Relaxed structures: MnFeCo2

A uniaxial stress strained MnFeCo2 along [100]. Positive strain is tensile. The atoms and the rest of the lattice relaxed, so that the only stress is the imposed one.

MnFeCo2 (P4mm), spin-polarized, relaxed in WC (SIESTA) (doubtful):
{"group": "P4mm", "cell": {"a": 2.441, "c": 7.021}, "sites": [["Co", "1a", 0, 0, 0.5002], ["Co", "1b", 0.5, 0.5, 0.746], ["Fe", "1a", 0, 0, 0.0011], ["Mn", "1b", 0.5, 0.5, 0.2527]]}

MnFeCo2 (P4mm), -1% uniaxial strain along [100], spin-polarized, relaxed in PBEsol (VASP) (doubtful):
{"group": "Pmm2", "cell": {"a": 2.403, "b": 2.423, "c": 6.993}, "sites": [["Co", "1a", 0, 0, 0.499], ["Co", "1d", 0.5, 0.5, 0.7485], ["Fe", "1a", 0, 0, 0.0013], ["Mn", "1d", 0.5, 0.5, 0.2513]]}

MnFeCo2 (P4mm), -1% uniaxial strain along [100], spin-polarized, relaxed in WC (SIESTA) (doubtful):
{"group": "Pmm2", "cell": {"a": 2.416, "b": 2.437, "c": 7.058}, "sites": [["Co", "1a", 0, 0, 0.4999], ["Co", "1d", 0.5, 0.5, 0.7462], ["Fe", "1a", 0, 0, 0.0012], ["Mn", "1d", 0.5, 0.5, 0.2527]]}

MnFeCo2 (P4mm), -0.5% uniaxial strain along [100], spin-polarized, relaxed in PBEsol (VASP) (doubtful):
{"group": "Pmm2", "cell": {"a": 2.415, "b": 2.425, "c": 6.975}, "sites": [["Co", "1a", 0, 0, 0.499], ["Co", "1d", 0.5, 0.5, 0.7484], ["Fe", "1a", 0, 0, 0.0014], ["Mn", "1d", 0.5, 0.5, 0.2512]]}

MnFeCo2 (P4mm), -0.5% uniaxial strain along [100], spin-polarized, relaxed in WC (SIESTA) (doubtful):
{"group": "Pmm2", "cell": {"a": 2.429, "b": 2.44, "c": 7.038}, "sites": [["Co", "1a", 0, 0, 0.5], ["Co", "1d", 0.5, 0.5, 0.7461], ["Fe", "1a", 0, 0, 0.0012], ["Mn", "1d", 0.5, 0.5, 0.2527]]}

MnFeCo2 (P4mm), +0.5% uniaxial strain along [100], spin-polarized, relaxed in PBEsol (VASP) (doubtful):
{"group": "Pmm2", "cell": {"a": 2.43, "b": 2.439, "c": 6.945}, "sites": [["Co", "1a", 0, 0, 0.5007], ["Co", "1d", 0.5, 0.5, 0.2522], ["Fe", "1a", 0, 0, 0.9983], ["Mn", "1d", 0.5, 0.5, 0.7488]]}

MnFeCo2 (P4mm), +1% uniaxial strain along [100], spin-polarized, relaxed in PBEsol (VASP) (doubtful):
{"group": "Pmm2", "cell": {"a": 2.432, "b": 2.451, "c": 6.931}, "sites": [["Co", "1a", 0, 0, 0.5005], ["Co", "1d", 0.5, 0.5, 0.2526], ["Fe", "1a", 0, 0, 0.9982], ["Mn", "1d", 0.5, 0.5, 0.7487]]}

MnFeCo2 (P4mm), +1% uniaxial strain along [100], spin-polarized, relaxed in WC (SIESTA) (doubtful):
{"group": "Pmm2", "cell": {"a": 2.446, "b": 2.465, "c": 6.979}, "sites": [["Co", "1a", 0, 0, 0.4996], ["Co", "1d", 0.5, 0.5, 0.2544], ["Fe", "1a", 0, 0, 0.999], ["Mn", "1d", 0.5, 0.5, 0.747]]}

MnFeCo2 (P4mm), +1% uniaxial strain along [100], other dimensions held, spin-polarized, relaxed in PBEsol (VASP) (doubtful):
{"group": "Pmm2", "cell": {"a": 2.427, "b": 2.451, "c": 6.958}, "sites": [["Co", "1a", 0, 0, 0.5004], ["Co", "1d", 0.5, 0.5, 0.2527], ["Fe", "1a", 0, 0, 0.9983], ["Mn", "1d", 0.5, 0.5, 0.7486]]}

MnFeCo2 (P4mm), +1% uniaxial strain along [100], other dimensions held, spin-polarized, relaxed in WC (SIESTA) (doubtful):
{"group": "Pmm2", "cell": {"a": 2.441, "b": 2.465, "c": 7.02}, "sites": [["Co", "1a", 0, 0, 0.4997], ["Co", "1d", 0.5, 0.5, 0.2544], ["Fe", "1a", 0, 0, 0.999], ["Mn", "1d", 0.5, 0.5, 0.7469]]}
